Computed properties of Zr5Mn4Ru (P4/mmm)

Zr5Mn4Ru was built from Nb5Mn4Ru (P4/mmm) by replacing Nb by Zr.

We optimised the atoms and lattice with plane-wave PBEsol in VASP, keeping the symmetry. We then ran mBEEF (VASP) and all-electron LDA (FLEUR) on the result. For comparison we relaxed it with the machine-learned potential SevenNet-0.

Computing times, on virtual CPUs of a shared Intel Xeon server
Method | k-points | One run
PBEsol (VASP) | 11×11×2 | not given
LDA (FLEUR) | 11×11×2 | 13 min on 4 CPUs
mBEEF (VASP) | 11×11×2 | not given
SevenNet-0 | n/a | under 1 s on 1 CPU
PBEsol+DMFT (w2dynamics) | 12×12×2 | not given
One run is the wall time to compute the 10-atom cell from scratch, at fixed geometry with those k-points, plus any analysis of its bands, orbitals and charges, which differs between methods. DMFT's k-points and times are for primitive cells, which can have fewer atoms, and one run covers its bands and all the iterations of its loop.

In a related crystal, the spin moment per atom and density of states at E_F still moved on a denser k-mesh. The formation energy's elemental references include antiferromagnetic fcc Mn. mBEEF is a meta-GGA that was fitted to molecules, solids and adsorption together. The density of states is a broadened average over interpolated bands, and can be 20% or more from the value at the Fermi level itself. The spins were started parallel, and another order may lie lower. A review of the runs doubts the spin moment per atom, formation energy and density of states from mBEEF (VASP), as the run may have ended in a false, metastable or unconverged electronic or spin state. A review of the runs doubts the formation energy from mBEEF (VASP), as the result may owe much to the strain of another method's geometry.

The crystal is tetragonal (P4/mmm). Its primitive cell in extended XYZ format, in Å:
10
Lattice="3.1687 0 0 0 3.1687 0 0 0 15.8373" pbc="T T T"
Mn 1.584 1.584 1.557
Mn 1.584 1.584 14.28
Mn 1.584 1.584 4.708
Mn 1.584 1.584 11.129
Zr 0 0 0
Zr 0 0 3.15
Zr 0 0 12.688
Zr 0 0 6.273
Zr 0 0 9.565
Ru 1.584 1.584 7.919

Property | Method and value
Formation energy (eV/atom) | PBEsol gives −0.179, SevenNet-0 gives −0.168
Spin moment per atom (μB) | PBEsol gives 0.23, mBEEF gives 0.65, LDA gives 0.18
Volume per atom (Å³) | PBEsol gives 15.90, SevenNet-0 gives 16.57
Bulk modulus (GPa) | SevenNet-0 gives 168
Density of states at E_F (states/eV per atom) | PBEsol gives 1.01, mBEEF gives 1.14, LDA gives 1.13

It has no band gap in PBEsol, and the states at the Fermi level are mainly Mn d. Dynamical mean-field theory (PBEsol+DMFT in w2dynamics; U = 6 eV and J = 0.76 eV on Mn d; U = 4.7 eV and J = 0.62 eV on Ru d) describes the paramagnet at 600 K. Such results depend on U and J. The paramagnet is a Fermi liquid. It has a mass enhancement of 1.6 and unscreened d moments of up to 0.8 μB.

At 0 K, SevenNet-0 finds it unstable, with imaginary vibration in a supercell of 40 atoms (down to 55i cm⁻¹).